Relaxed structures from a DFT study of B on Ce's site in CeO2 (Fm-3m)

They can include metastable forms and reference structures, such as a clean host or a free molecule. Learned potentials proposed many of the starting structures, and made any amorphous part.

A periodic cell (1 B, 19 Ce and 40 O atoms, charge +3), relaxed in HSE06:
60
Lattice="-2.7188 5.4377 8.1565 8.1565 5.4377 2.7188 -8.1565 5.4377 -2.7188" pbc="T T T"
O -6.855 6.765 -1.58
O -4.105 6.812 -1.347
O -0.784 1.019 -0.067
Ce -2.771 2.786 0.037
Ce -5.405 5.476 -0.014
Ce -2.679 8.155 -0.036
O 1.329 9.569 1.189
O -4.089 4.099 1.27
O 1.331 4.064 1.343
O -1.303 6.713 1.311
O -6.799 6.845 1.251
O 1.469 6.797 1.304
O -4.155 9.516 1.29
O -1.392 4.044 1.458
O -4.074 6.792 1.47
O -1.556 9.31 1.488
Ce -0.077 8.165 2.637
Ce -2.765 10.779 2.645
Ce -0.002 2.773 2.733
Ce 2.732 5.419 2.672
Ce -5.46 8.156 2.687
Ce -2.721 5.445 2.754
O 1.348 9.546 3.926
O -1.405 12.239 3.911
O 1.344 4.108 4.044
O 6.846 6.732 3.951
O 1.349 6.792 4.035
O 4.079 6.816 4.031
O -1.34 6.856 4.043
O -6.936 9.48 4.029
O -4.123 9.487 4.026
O -4.168 12.189 4.04
O -1.386 9.54 4.103
O -1.37 4.111 4.314
O -4.04 6.758 4.343
Ce 0.065 5.51 5.345
Ce 2.684 8.146 5.335
O -9.794 10.129 5.334
Ce -0.02 10.923 5.348
Ce -2.873 13.476 5.319
Ce -2.672 8.239 5.372
Ce -5.495 10.85 5.414
O 4.065 9.474 6.614
O 1.356 9.489 6.707
O 1.366 12.184 6.702
O -1.345 12.432 6.708
O 1.293 6.793 6.763
O -4.083 9.296 6.782
O -6.82 9.52 6.772
O -1.335 9.589 6.77
O -4.087 12.032 6.752
O -1.508 6.718 6.864
Ce 2.695 10.707 8.045
B -2.005 6.17 8.12
Ce 0.027 8.213 8.128
Ce -2.704 10.864 8.141
Ce 0.114 13.486 8.151
O 3.914 9.272 9.241
O 1.287 9.527 9.438
O 1.586 12.248 9.437

A periodic cell (1 B, 19 Ce and 40 O atoms, charge +2, net moment 1 μB), relaxed in HSE06:
60
Lattice="-2.7188 5.4377 8.1565 8.1565 5.4377 2.7188 -8.1565 5.4377 -2.7188" pbc="T T T"
O -4.282 6.826 -1.339
Ce -2.658 2.759 -0.009
Ce 0.017 5.46 0.016
Ce -2.785 8.108 0.05
B -0.658 10.23 0.02
Ce -5.359 5.294 0.081
O 0.423 0.381 0.264
O -6.809 6.768 1.07
O -1.175 9.73 1.16
O -1.326 4.234 1.337
O 1.428 3.85 1.352
O -4.058 4.071 1.43
O 1.348 6.645 1.394
O -4.057 6.768 1.353
O -4.01 9.495 1.363
O -1.37 6.946 1.491
O 1.594 9.289 1.576
Ce 2.77 5.47 2.731
Ce -5.415 8.191 2.683
Ce -2.704 10.998 2.72
Ce -0.095 2.788 2.753
Ce -2.682 5.495 2.769
Ce 0.106 8.14 2.781
O -9.267 9.304 3.911
O -1.341 9.584 3.945
O -1.332 4.117 4.018
O -4.047 6.87 3.987
O 1.376 4.09 4.107
O 1.411 6.789 4.077
O 4.066 6.783 4.064
O -6.687 9.582 4.1
O -4.058 9.582 4.061
O -4.086 12.283 4.082
O 1.379 9.498 4.202
O -1.363 12.291 4.179
O -1.322 6.82 4.343
O 6.67 7.047 4.256
Ce -2.791 8.3 5.349
Ce 0.086 5.354 5.421
Ce -5.444 10.919 5.445
Ce 0.004 10.887 5.404
Ce 2.758 8.168 5.482
Ce -2.647 13.642 5.483
O -4.222 7.11 6.605
O -1.271 9.359 6.717
O 1.389 12.297 6.683
O 1.26 6.87 6.79
O -6.668 9.553 6.82
O 1.428 9.616 6.842
O -3.995 9.723 6.764
O -1.38 12.122 6.843
O -4.161 12.425 6.843
O 4.126 9.579 6.925
O -1.695 6.409 7.428
Ce 0.195 8.35 8.142
Ce 2.79 11.033 8.142
Ce 0.029 13.595 8.16
O 1.517 9.551 9.518
O 1.322 12.24 9.491
O 4.352 9.828 9.693

A periodic cell (1 B, 19 Ce and 40 O atoms, charge +1), relaxed in HSE06:
60
Lattice="-2.7188 5.4377 8.1565 8.1565 5.4377 2.7188 -8.1565 5.4377 -2.7188" pbc="T T T"
O -4.296 6.809 -1.341
B -0.561 10.344 -0.086
Ce -2.675 2.755 0.017
Ce 0.015 5.459 0.021
Ce -2.755 8.157 0.044
Ce -5.362 5.307 0.08
O -6.801 6.782 1.073
O -1.117 9.827 1.071
O 4.001 6.779 1.348
O 1.408 3.828 1.359
O -4.057 4.078 1.422
O -1.329 4.267 1.364
O 1.328 6.627 1.414
O -4.053 6.788 1.362
O -3.99 9.503 1.39
O -1.376 6.992 1.468
O 1.628 9.263 1.614
Ce -5.402 8.2 2.717
Ce -2.673 10.982 2.724
Ce -0.097 2.802 2.791
Ce -2.689 5.509 2.765
Ce 2.746 5.46 2.757
Ce 0.105 8.158 2.779
O -9.265 9.259 3.925
O -1.325 9.581 3.935
O -1.359 4.132 4.05
O -4.046 6.832 4.016
O 1.372 4.095 4.142
O 1.398 6.807 4.092
O 4.056 6.778 4.066
O -4.053 9.539 4.101
O -6.698 9.575 4.13
O -4.06 12.256 4.082
O 1.383 9.519 4.225
O -1.344 12.284 4.213
O -1.324 6.832 4.276
O 6.638 7.094 4.321
Ce -2.777 8.206 5.437
Ce -5.42 10.893 5.447
Ce 0.001 10.879 5.425
Ce 0.015 5.381 5.506
Ce 2.753 8.159 5.485
Ce -2.659 13.638 5.486
O -4.296 7.095 6.618
O -1.278 9.395 6.717
O 1.391 12.281 6.692
O 1.316 6.858 6.801
O -6.652 9.543 6.83
O -3.986 9.688 6.802
O -4.165 12.411 6.836
O 4.091 9.545 6.895
O 1.392 9.578 6.867
O -1.384 12.117 6.872
O -1.609 6.507 7.093
Ce 0.126 8.265 8.128
O -2.256 5.88 8.218
Ce 2.763 10.986 8.155
Ce 0.028 13.581 8.179
O 1.494 9.526 9.535
O 4.361 9.832 9.618

A periodic cell (1 B, 19 Ce and 40 O atoms, net moment 1 μB), relaxed in HSE06:
60
Lattice="-2.7188 5.4377 8.1565 8.1565 5.4377 2.7188 -8.1565 5.4377 -2.7188" pbc="T T T"
O -6.647 6.993 -1.212
Ce -2.755 2.788 -0.051
Ce -5.486 5.449 -0.019
Ce 0.011 5.445 0.008
Ce -2.723 8.127 0.106
O -4.097 4.127 1.343
O -1.387 6.678 1.342
O -4.088 6.847 1.349
O 1.291 6.819 1.327
O -1.336 3.984 1.367
O 1.442 4.179 1.375
O -6.833 6.772 1.434
O 3.951 6.788 1.399
O -4.155 9.552 1.382
O -1.526 9.332 1.515
O 1.51 9.406 1.529
Ce 0.085 2.719 2.714
Ce -2.701 5.409 2.713
Ce 2.749 5.475 2.738
Ce -5.465 8.145 2.736
Ce 0.002 8.193 2.702
Ce -2.744 10.771 2.727
O -4.041 6.717 4.013
O -6.813 9.574 4.048
O -1.414 12.265 3.992
O -1.35 4.11 4.085
O 1.346 4.064 4.07
O -1.293 6.844 4.072
O 1.432 6.776 4.071
O 4.152 6.849 4.108
O 6.794 6.764 4.06
O -4.099 9.439 4.085
O -9.536 9.451 4.083
O -4.154 12.157 4.083
O 1.327 9.501 4.158
O -1.383 9.569 4.155
Ce -2.722 13.499 5.33
Ce 0.065 5.44 5.36
Ce -2.768 8.149 5.436
Ce 2.716 8.184 5.436
Ce -5.474 10.899 5.434
Ce 0.003 10.834 5.464
O -4.393 7.176 6.564
O -1.828 6.284 6.671
O -1.353 12.12 6.748
B -2.349 5.028 6.827
O 1.198 6.86 6.785
O -1.348 9.275 6.849
O 4.069 9.422 6.772
O -6.759 9.514 6.755
O 1.367 9.59 6.845
O -4.051 9.754 6.797
O -6.744 12.204 6.797
O -4.059 12.491 6.79
O 1.385 12.292 6.858
Ce 2.733 10.971 8.148
Ce -0.03 13.604 8.238
Ce 0.071 8.209 8.281
O 4.53 10.004 9.393
O 1.532 9.505 9.546

A periodic cell (1 B, 19 Ce and 40 O atoms, charge -1), relaxed in HSE06:
60
Lattice="-2.7188 5.4377 8.1565 8.1565 5.4377 2.7188 -8.1565 5.4377 -2.7188" pbc="T T T"
O -6.614 6.971 -1.223
Ce -2.703 2.722 0.048
Ce -5.466 5.437 -0.019
Ce 0.022 5.451 0.012
Ce -2.717 8.137 0.116
O -1.309 4.077 1.347
O -4.09 6.837 1.347
O -4.076 4.102 1.38
O 1.44 4.158 1.357
O -6.828 6.749 1.422
O -1.385 6.717 1.351
O 1.299 6.809 1.359
O 3.956 6.758 1.395
O -4.154 9.543 1.371
O -1.517 9.349 1.495
O 1.519 9.401 1.533
Ce -0.001 2.648 2.659
Ce -2.706 5.417 2.716
Ce 2.722 5.46 2.743
Ce -5.473 8.157 2.72
Ce -0.017 8.194 2.706
Ce -2.692 10.867 2.669
O -4.05 6.734 3.997
O -1.38 4.083 4.075
O 1.326 4.057 4.071
O -1.321 6.83 4.066
O 1.376 6.767 4.084
O 4.041 6.82 4.087
O -9.534 9.461 4.098
O -4.109 9.455 4.079
O -6.816 9.567 4.054
O -1.37 9.564 4.129
O -4.129 12.187 4.076
O -1.376 12.233 4.104
O 6.667 6.906 4.203
O 1.337 9.49 4.164
Ce 0.052 5.428 5.353
Ce -2.781 8.171 5.423
Ce -5.46 10.874 5.439
Ce -2.72 13.508 5.357
Ce 2.699 8.18 5.45
Ce -0.003 10.833 5.47
O -4.398 7.182 6.549
O -1.832 6.291 6.671
B -2.349 5.038 6.843
O 1.205 6.847 6.786
O -1.339 9.273 6.83
O 4.054 9.439 6.803
O -6.737 9.493 6.774
O 1.369 9.582 6.85
O -4.021 9.756 6.778
O -1.339 12.131 6.798
O -6.725 12.188 6.798
O -4.052 12.486 6.793
O 1.389 12.289 6.852
Ce 2.734 10.978 8.151
Ce 0.07 8.196 8.281
Ce -0.009 13.597 8.259
O 4.529 10.007 9.418
O 1.535 9.488 9.545

A periodic cell (1 B, 19 Ce and 40 O atoms, charge +3), relaxed in DD-RSH-CAM:
60
Lattice="-2.7188 5.4377 8.1565 8.1565 5.4377 2.7188 -8.1565 5.4377 -2.7188" pbc="T T T"
O -6.849 6.783 -1.576
O -4.105 6.816 -1.334
O -0.77 1.035 -0.056
Ce -2.779 2.796 0.037
Ce -5.409 5.476 -0.012
Ce -2.671 8.158 -0.036
O -6.797 6.842 1.245
O 1.341 9.584 1.199
O -4.101 4.084 1.254
O 1.321 4.069 1.349
O -1.308 6.726 1.294
O 1.461 6.8 1.309
O -4.15 9.498 1.277
O -1.401 4.059 1.461
O -4.082 6.773 1.486
O -1.552 9.318 1.498
Ce -0.089 8.161 2.633
Ce -2.767 10.765 2.633
Ce -0.008 2.768 2.735
Ce 2.732 5.406 2.676
Ce -5.463 8.158 2.682
Ce -2.719 5.447 2.754
O 1.336 9.533 3.929
O -1.402 12.214 3.905
O 1.347 4.099 4.044
O 6.85 6.75 3.951
O -1.336 6.84 4.031
O 1.348 6.776 4.048
O 4.082 6.8 4.031
O -6.948 9.483 4.024
O -4.127 9.496 4.018
O -4.158 12.205 4.04
O -1.396 9.523 4.108
O -1.363 4.086 4.312
O -4.04 6.762 4.362
Ce 0.079 5.509 5.338
Ce 2.686 8.14 5.331
Ce -0.022 10.924 5.339
Ce -2.876 13.464 5.312
Ce -2.672 8.247 5.369
O -9.784 10.152 5.353
Ce -5.508 10.856 5.413
O 4.072 9.481 6.602
O 1.373 9.501 6.709
O -4.094 12.018 6.742
O 1.359 12.191 6.694
O -1.351 12.434 6.706
O 1.301 6.797 6.774
O -4.074 9.284 6.788
O -6.81 9.523 6.765
O -1.321 9.601 6.775
O -1.504 6.728 6.876
Ce 2.695 10.7 8.03
B -1.999 6.183 8.134
Ce 0.029 8.223 8.134
Ce -2.707 10.873 8.146
Ce 0.127 13.482 8.154
O 3.896 9.254 9.237
O 1.277 9.534 9.438
O 1.575 12.255 9.426

A periodic cell (1 B, 19 Ce and 40 O atoms, charge +2, net moment 1 μB), relaxed in DD-RSH-CAM:
60
Lattice="-2.7188 5.4377 8.1565 8.1565 5.4377 2.7188 -8.1565 5.4377 -2.7188" pbc="T T T"
O -7.757 5.798 -2.458
O -4.263 6.824 -1.334
Ce -2.651 2.759 -0.015
Ce 0.015 5.463 0.018
B -0.673 10.225 0.004
Ce -5.354 5.284 0.092
Ce -2.794 8.1 0.052
O -6.812 6.778 1.056
O -1.193 9.725 1.134
O 1.411 3.841 1.349
O -1.345 4.236 1.322
O -4.068 4.094 1.439
O 1.353 6.639 1.395
O -4.051 6.789 1.35
O -4.009 9.516 1.372
O -1.364 6.942 1.496
O 1.602 9.273 1.589
Ce 2.775 5.492 2.731
Ce -5.411 8.198 2.689
Ce -2.705 11.011 2.718
Ce -0.105 2.799 2.752
Ce -2.678 5.503 2.772
Ce 0.116 8.143 2.781
O -9.261 9.296 3.894
O -1.339 9.586 3.922
O -1.328 4.117 3.999
O 4.059 6.803 4.046
O -4.048 6.86 3.985
O 1.381 4.11 4.122
O 1.409 6.809 4.072
O -6.68 9.57 4.119
O -4.056 9.562 4.067
O -4.096 12.262 4.066
O 1.38 9.511 4.21
O -1.363 12.29 4.198
O 6.658 7.054 4.278
O -1.326 6.811 4.362
Ce -2.794 8.301 5.343
Ce 0.094 5.341 5.42
Ce 0 10.884 5.401
Ce 2.756 8.168 5.482
Ce -5.441 10.904 5.453
Ce -2.638 13.633 5.489
O -4.226 7.123 6.6
O -1.269 9.36 6.704
O 1.398 12.285 6.678
O 1.25 6.861 6.788
O -6.666 9.549 6.829
O 1.431 9.604 6.849
O -3.995 9.732 6.76
O -4.14 12.431 6.842
O 4.136 9.567 6.932
O -1.36 12.118 6.86
O -1.715 6.387 7.446
Ce 0.21 8.366 8.148
Ce 2.796 11.041 8.137
Ce 0.025 13.595 8.164
O 1.509 9.549 9.519
O 1.327 12.239 9.483
O 4.347 9.832 9.678

A periodic cell (1 B, 19 Ce and 40 O atoms, charge +1), relaxed in DD-RSH-CAM:
60
Lattice="-2.7188 5.4377 8.1565 8.1565 5.4377 2.7188 -8.1565 5.4377 -2.7188" pbc="T T T"
O -4.286 6.808 -1.332
B -0.574 10.343 -0.113
Ce -2.667 2.757 0.016
Ce 0.015 5.459 0.026
Ce -2.768 8.148 0.049
Ce -5.354 5.298 0.094
O -6.804 6.785 1.043
O -1.139 9.825 1.032
O 4.005 6.778 1.336
O 1.397 3.823 1.356
O -4.065 4.102 1.431
O -1.348 4.268 1.355
O 1.333 6.621 1.421
O -4.042 6.813 1.363
O -3.986 9.527 1.404
O -1.366 6.988 1.477
O 1.632 9.252 1.628
Ce -5.402 8.21 2.721
Ce -2.671 10.996 2.721
Ce -0.099 2.812 2.789
Ce -2.683 5.519 2.772
Ce 2.751 5.486 2.759
Ce 0.113 8.155 2.79
O -9.261 9.249 3.903
O -1.324 9.588 3.901
O -1.354 4.126 4.034
O -4.051 6.82 4.015
O 4.048 6.803 4.049
O 1.396 6.824 4.09
O -4.061 9.514 4.11
O -4.064 12.228 4.071
O 1.378 4.114 4.157
O 1.388 9.525 4.239
O -6.698 9.563 4.152
O -1.342 12.287 4.231
O -1.327 6.823 4.299
O 6.629 7.096 4.341
Ce -2.782 8.199 5.439
Ce -0.004 10.874 5.417
Ce 0.013 5.367 5.513
Ce 2.756 8.156 5.492
Ce -5.42 10.872 5.456
Ce -2.658 13.628 5.491
O -4.299 7.11 6.611
O -1.273 9.394 6.701
O 1.394 12.27 6.68
O 1.31 6.85 6.799
O -6.65 9.538 6.843
O -3.985 9.698 6.802
O -4.153 12.415 6.838
O 4.098 9.529 6.899
O 1.394 9.568 6.878
O -1.369 12.112 6.89
O -1.614 6.497 7.095
Ce 0.146 8.286 8.136
Ce 2.766 10.995 8.149
O -2.272 5.866 8.201
Ce 0.021 13.583 8.186
O 1.489 9.523 9.536
O 4.36 9.843 9.589

A periodic cell (1 B, 19 Ce and 40 O atoms, net moment 1 μB), relaxed in DD-RSH-CAM:
60
Lattice="-2.7188 5.4377 8.1565 8.1565 5.4377 2.7188 -8.1565 5.4377 -2.7188" pbc="T T T"
O -6.626 7.043 -1.194
Ce -2.749 2.783 -0.047
Ce -5.493 5.445 -0.023
Ce 0.014 5.442 0.011
Ce -2.732 8.104 0.119
O -1.391 6.626 1.342
O -4.096 6.898 1.349
O 1.285 6.873 1.326
O -1.329 3.93 1.358
O -4.095 4.173 1.353
O 1.445 4.231 1.38
O -6.834 6.718 1.442
O 3.949 6.747 1.394
O -4.171 9.602 1.383
O -1.546 9.293 1.54
O 1.511 9.452 1.524
Ce 0.082 2.719 2.713
Ce -2.702 5.401 2.717
Ce 2.749 5.479 2.744
Ce -5.47 8.144 2.742
Ce 0.004 8.205 2.699
Ce -2.752 10.765 2.741
O -4.042 6.676 4.007
O -1.418 12.321 3.978
O 1.33 4.012 4.084
O -1.364 4.17 4.077
O 1.434 6.724 4.069
O 6.788 6.724 4.066
O -1.29 6.905 4.076
O 4.153 6.899 4.114
O -9.539 9.424 4.075
O -4.084 9.396 4.074
O -6.802 9.623 4.057
O -4.153 12.118 4.093
O 1.328 9.445 4.153
O -1.38 9.629 4.168
Ce -2.738 13.493 5.323
Ce 0.073 5.452 5.352
Ce -2.756 8.143 5.438
Ce 2.718 8.186 5.435
Ce -5.479 10.887 5.438
Ce 0.011 10.832 5.467
O -1.814 6.25 6.627
O -4.395 7.196 6.554
B -2.336 5.007 6.793
O 1.194 6.908 6.776
O 4.058 9.378 6.774
O -6.76 9.464 6.765
O 1.363 9.644 6.837
O -4.055 9.787 6.787
O -1.355 12.082 6.753
O -6.742 12.152 6.796
O -4.06 12.528 6.807
O -1.355 9.223 6.86
O 1.397 12.343 6.868
Ce 2.734 10.986 8.145
Ce 0.089 8.225 8.286
Ce -0.037 13.609 8.258
O 4.546 10.012 9.347
O 1.54 9.462 9.539

A periodic cell (1 B, 19 Ce and 40 O atoms, charge -1), relaxed in DD-RSH-CAM:
60
Lattice="-2.7188 5.4377 8.1565 8.1565 5.4377 2.7188 -8.1565 5.4377 -2.7188" pbc="T T T"
O -6.608 7.028 -1.202
Ce -5.473 5.435 -0.024
Ce 0.022 5.448 0.021
Ce -2.704 2.707 0.06
Ce -2.73 8.121 0.126
O -1.304 4.017 1.33
O -4.092 6.893 1.346
O -4.073 4.155 1.386
O 1.443 4.211 1.354
O -6.825 6.692 1.427
O -1.389 6.662 1.353
O 3.95 6.708 1.385
O 1.291 6.867 1.356
O -4.161 9.605 1.367
O -1.529 9.303 1.518
O 1.522 9.449 1.534
Ce -0.014 2.638 2.659
Ce -2.703 5.415 2.721
Ce 2.715 5.458 2.746
Ce -5.467 8.159 2.723
Ce -0.013 8.205 2.707
Ce -2.691 10.871 2.672
O -4.049 6.675 4.003
O 1.314 3.999 4.086
O -1.393 4.15 4.068
O 1.379 6.706 4.076
O -1.314 6.894 4.072
O 4.034 6.88 4.085
O -9.543 9.43 4.09
O -4.106 9.393 4.072
O -6.808 9.62 4.062
O -1.367 9.633 4.136
O -4.124 12.137 4.087
O -1.371 12.294 4.11
O 6.656 6.859 4.213
O 1.336 9.429 4.163
Ce 0.063 5.437 5.348
Ce -2.773 8.166 5.422
Ce -5.457 10.854 5.442
Ce -2.743 13.503 5.353
Ce 2.692 8.181 5.454
Ce 0.007 10.842 5.465
O -4.402 7.209 6.549
O -1.813 6.256 6.633
B -2.336 5.017 6.809
O 1.204 6.903 6.775
O -1.34 9.218 6.838
O -6.735 9.442 6.783
O 4.04 9.382 6.798
O 1.362 9.644 6.845
O -4.009 9.798 6.76
O -6.729 12.131 6.796
O -1.337 12.087 6.807
O -4.053 12.534 6.816
O 1.402 12.349 6.861
Ce 2.732 10.989 8.15
Ce 0.088 8.213 8.285
Ce -0.011 13.606 8.284
O 4.544 10.023 9.365
O 1.541 9.439 9.535

A periodic cell (20 Ce and 40 O atoms), relaxed in DD-RSH-CAM:
60
Lattice="-2.7188 5.4377 8.1565 8.1565 5.4377 2.7188 -8.1565 5.4377 -2.7188" pbc="T T T"
Ce -8.149 5.44 -2.716
O -4.072 4.006 -1.352
O -6.785 6.872 -1.354
Ce -2.712 2.722 0.005
Ce -5.43 5.442 0.005
Ce 0.008 5.442 0.004
Ce -2.712 8.159 0.004
O -1.345 4.003 1.36
O -4.068 4.159 1.365
O 1.369 4.157 1.367
O -6.79 6.724 1.365
O -1.354 6.725 1.367
O 4.084 6.727 1.365
O -4.072 6.875 1.362
O 1.36 6.877 1.361
O -1.354 9.445 1.367
O -4.074 9.598 1.361
O 1.364 9.594 1.36
Ce 0.011 2.715 2.721
Ce -2.709 5.438 2.723
Ce 2.728 5.444 2.721
Ce -5.429 8.159 2.722
Ce 0.006 8.161 2.725
Ce -2.71 10.879 2.724
O 1.364 4.006 4.084
O -1.35 4.154 4.078
O -4.063 6.723 4.08
O 1.37 6.724 4.079
O 6.808 6.724 4.079
O -1.347 6.876 4.087
O 4.091 6.877 4.087
O -9.505 9.445 4.081
O -4.068 9.442 4.08
O 1.37 9.443 4.079
O -6.787 9.593 4.085
O -1.35 9.596 4.087
O -4.072 12.161 4.084
O -1.353 12.313 4.08
Ce 0.008 5.441 5.443
Ce -2.71 8.161 5.442
Ce 2.728 8.161 5.442
Ce -5.429 10.879 5.441
Ce 0.01 10.879 5.442
Ce -2.711 13.597 5.442
O -1.355 6.726 6.804
O -4.074 6.878 6.799
O 1.364 6.876 6.799
O -1.354 9.445 6.807
O 4.083 9.443 6.806
O -4.072 9.594 6.799
O 1.365 9.595 6.8
O -6.785 12.16 6.799
O -1.347 12.162 6.8
O -4.067 12.312 6.805
O 1.372 12.315 6.805
Ce 0.01 8.159 8.163
Ce 2.727 10.879 8.162
Ce 0.008 13.598 8.162
O 1.37 9.444 9.518
O 4.09 9.595 9.522
